Relaxed structures: CdSn4Te5

Films of CdSn4Te5 with (110) faces were cut to different thicknesses. Each has the bulk's composition, and bare surfaces. Indices refer to the conventional cell of the ordered crystal (I4). On the cubic axes of the simpler crystal in which Cd and Sn aren't told apart, (110) is of the type {210}. The in-plane lattice was held at the bulk's, and all atoms relaxed.

CdSn4Te5 (I4), relaxed in r2SCAN:
{"group": "I4", "cell": {"a": 9.966, "c": 6.326}, "sites": [["Cd", "2a", 0, 0, 0.0203], ["Sn", "8c", 0.0999, 0.2984, 0.5223], ["Te", "2a", 0, 0, 0.5227], ["Te", "8c", 0.0964, 0.2932, 0.0235]]}

The (110) surface of CdSn4Te5 (I4), 7.0 Å film, relaxed in r2SCAN:
10
Lattice="7.7242 -0.0026 0 -2.5882 5.7719 0 0 0 18.5336" pbc="T T F"
Te 5.237 2.617 6.713
Sn 3.889 5.202 6.706
Sn 2.735 1.386 7.847
Te 1.334 4.327 7.919
Te -0.094 0.209 9.267
Cd -1.276 2.845 9.267
Te 3.606 1.879 10.614
Sn 2.282 4.649 10.687
Sn 1.253 0.554 11.828
Te -0.301 3.6 11.821

The (110) surface of CdSn4Te5 (I4), 7.0 Å film, relaxed in PBEsol:
10
Lattice="7.6233 0.0001 0 -2.5524 5.6921 0 0 0 18.5336" pbc="T T F"
Te 5.171 2.54 6.715
Sn 3.786 5.157 6.724
Sn 2.69 1.396 7.93
Te 1.24 4.214 7.866
Te -0.071 0.158 9.267
Cd -1.266 2.822 9.267
Sn 2.239 4.612 10.604
Te 3.652 1.877 10.668
Sn 1.254 0.604 11.81
Te -0.266 3.521 11.819

The (110) surface of CdSn4Te5 (I4), 13.9 Å film, relaxed in r2SCAN:
20
Lattice="7.7242 -0.0026 0 -2.5882 5.7719 0 0 0 25.4896" pbc="T T F"
Te 5.298 2.64 6.661
Sn 3.916 5.245 6.676
Sn 2.873 1.404 7.8
Te 1.32 4.321 7.752
Te -0.005 0.182 9.261
Cd -1.18 2.897 9.252
Sn 2.538 4.763 10.519
Te 3.809 1.964 10.586
Te -0.135 3.653 11.943
Sn 1.219 0.644 12.078
Sn 5.139 2.402 13.411
Te 3.792 5.414 13.547
Te 2.43 1.345 14.903
Sn 1.185 4.156 14.971
Te 6.298 3.008 16.229
Cd 5.052 5.692 16.237
Sn 3.47 1.672 17.69
Te 2.326 4.771 17.737
Te 0.935 0.683 18.829
Sn -0.091 3.448 18.814

The (110) surface of CdSn4Te5 (I4), 20.9 Å film, relaxed in r2SCAN:
30
Lattice="7.7242 -0.0026 0 -2.5882 5.7719 0 0 0 32.4455" pbc="T T F"
Sn 3.941 5.255 6.604
Te 5.318 2.639 6.653
Te 1.342 4.33 7.695
Sn 2.891 1.414 7.782
Te 0.001 0.162 9.198
Cd -1.057 2.93 9.177
Sn 2.596 4.79 10.476
Te 3.803 1.947 10.571
Te -0.122 3.649 11.924
Sn 1.305 0.723 12.037
Sn 5.179 2.424 13.435
Te 3.778 5.403 13.477
Te 2.383 1.312 14.844
Sn 1.246 4.165 14.79
Cd -0.001 0.002 16.223
Te -1.362 3.037 16.223
Te 2.571 4.863 17.601
Sn 3.785 1.838 17.655
Te 1.177 0.77 18.969
Sn -0.119 3.515 19.01
Sn 3.728 5.276 20.408
Te 5.08 2.516 20.521
Te 1.153 4.224 21.875
Sn 2.421 1.245 21.97
Te 7.603 0.104 23.248
Cd 6.239 2.735 23.268
Sn 2.157 4.551 24.664
Te 3.598 1.876 24.751
Sn 1.179 0.55 25.842
Te -0.372 3.554 25.792

The (110) surface of CdSn4Te5 (I4), 20.9 Å film, relaxed in PBEsol:
30
Lattice="7.6233 0.0001 0 -2.5524 5.6921 0 0 0 32.4455" pbc="T T F"
Te 5.236 2.515 6.715
Sn 3.79 5.252 6.728
Te 1.283 4.16 7.812
Sn 2.783 1.403 7.895
Te 0.014 0.155 9.281
Cd -1.204 2.996 9.271
Te 3.803 1.869 10.648
Sn 2.533 4.712 10.557
Te -0.082 3.543 11.98
Sn 1.251 0.717 12.089
Sn 5.059 2.425 13.475
Te 3.76 5.266 13.5
Sn 1.205 4.116 14.794
Te 2.4 1.238 14.857
Cd -0.056 0.124 16.223
Te -1.335 2.977 16.223
Te 2.55 4.723 17.589
Sn 3.748 1.838 17.651
Te 1.19 0.695 18.946
Sn -0.105 3.528 18.971
Sn 3.704 5.235 20.357
Te 5.032 2.418 20.466
Te 1.146 4.096 21.797
Sn 2.42 1.243 21.888
Te 7.498 0.093 23.164
Cd 6.188 2.892 23.175
Te 3.664 1.809 24.634
Sn 2.172 4.547 24.55
Sn 1.181 0.664 25.717
Te -0.29 3.455 25.73
